Relaxed structures: TiN

One point defect at a time was put into TiN: N vacancy; Ti vacancy. The perfect cell has 32 atoms. Its lattice was held, and the atoms relaxed.

A neutral N vacancy in TiN (Fm-3m), 32-atom cell, relaxed in PBEsol (Quantum ESPRESSO):
{"group": "Im-3m", "cell": {"a": 8.408}, "sites": [["N", "6b", 0, 0, 0.5], ["N", "24h", 0, 0.2488, 0.2488], ["Ti", "8c", 0.25, 0.25, 0.25], ["Ti", "12d", 0, 0.25, 0.5], ["Ti", "12e", 0, 0, 0.2601]]}
